Crystal record: ZrTiRh (P4/nmm)

ZrTiRh was modelled from ZrTiPd (P4/nmm) by replacing Pd by Rh.

Our DFT code relaxed the cell in r2SCAN, with our DFT code's soft PAW datasets, plane waves to 500 eV, Gaussian smearing of 0.1 eV. A copy was also relaxed with the hybrid HSE06 (our DFT code), PBEsol (our DFT code) and the machine-learned potential PET-OMat-S.

Computing times, on virtual CPUs of a shared AMD EPYC server
Method | k-points | One run
r2SCAN (our DFT code) | 11×11×4 | 44 s on 1 CPU
PBEsol (our DFT code) | 11×11×4 | 33 s on 1 CPU
SCAN (VASP) | 11×11×4 | not given
r2SCAN-L (VASP) | 11×11×4 | not given
HSE03 (our DFT code) | 9×9×3 | 35 s on 4 CPUs
HSE06 (our DFT code) | 9×9×3 | 35 s on 4 CPUs
PET-OMat-S | n/a | under 1 s on 1 CPU
PBEsol+DMFT (w2dynamics) | 14×14×4 | not given
One run is the wall time to compute the 6-atom cell from scratch, at fixed geometry with those k-points, plus any analysis of its bands, orbitals and charges, which differs between methods. DMFT's k-points and times are for primitive cells, which can have fewer atoms, and one run covers its bands and all the iterations of its loop.

HSE06 tends to make a metal's bands too wide and its moments too large, so a GGA is often nearer to measurement. The density of states is a broadened average over interpolated bands, and can be 20% or more from the value at the Fermi level itself.

The crystal is tetragonal (P4/nmm). Its primitive cell in POSCAR format:
ZrTiRh
1.0
-3.1517 0 0
0 -3.1517 0
0 0 10.4223
Ti Zr Rh
2 2 2
Direct
0.5 0 0.4181
0 0.5 0.5819
0.5 0 0.104
0 0.5 0.896
0.5 0 0.7242
0 0.5 0.2758

Property | Method and value
Formation energy (eV/atom) | r2SCAN gives −0.603, HSE06 gives −0.689, PBEsol gives −0.566, PET-OMat-S gives −0.555
Volume per atom (Å³) | r2SCAN gives 17.25, HSE06 gives 17.07, PBEsol gives 16.80, PET-OMat-S gives 17.48
Bulk modulus (GPa) | HSE06 gives 162, PBEsol gives 159, PET-OMat-S gives 142
Density of states at E_F (states/eV per atom) | r2SCAN gives 0.64, HSE06 gives 0.37, PBEsol gives 0.71
Shear modulus (GPa) | HSE06 gives 71, PBEsol gives 61, PET-OMat-S gives 50
Debye temperature from elasticity (K) | HSE06 gives 389, PBEsol gives 360, PET-OMat-S gives 329
Highest phonon at Γ (cm⁻¹) | r2SCAN gives 300, HSE06 gives 328, PBEsol gives 297, PET-OMat-S gives 291

It has no band gap in r2SCAN, and the states at the Fermi level are mainly Ti d, Zr d and Rh d. It has none in HSE03 or HSE06 either. Dynamical mean-field theory (PBEsol+DMFT in w2dynamics; U = 4.5 eV and J = 0.67 eV on Rh d; U = 3.7 eV and J = 0.57 eV on Ti d) describes the paramagnet at 600 K. Such results depend on U and J. The paramagnet is a Fermi liquid. It has a mass enhancement of 1.1 and no large unscreened d moment.

At 0 K, r2SCAN finds no imaginary vibration at the zone centre.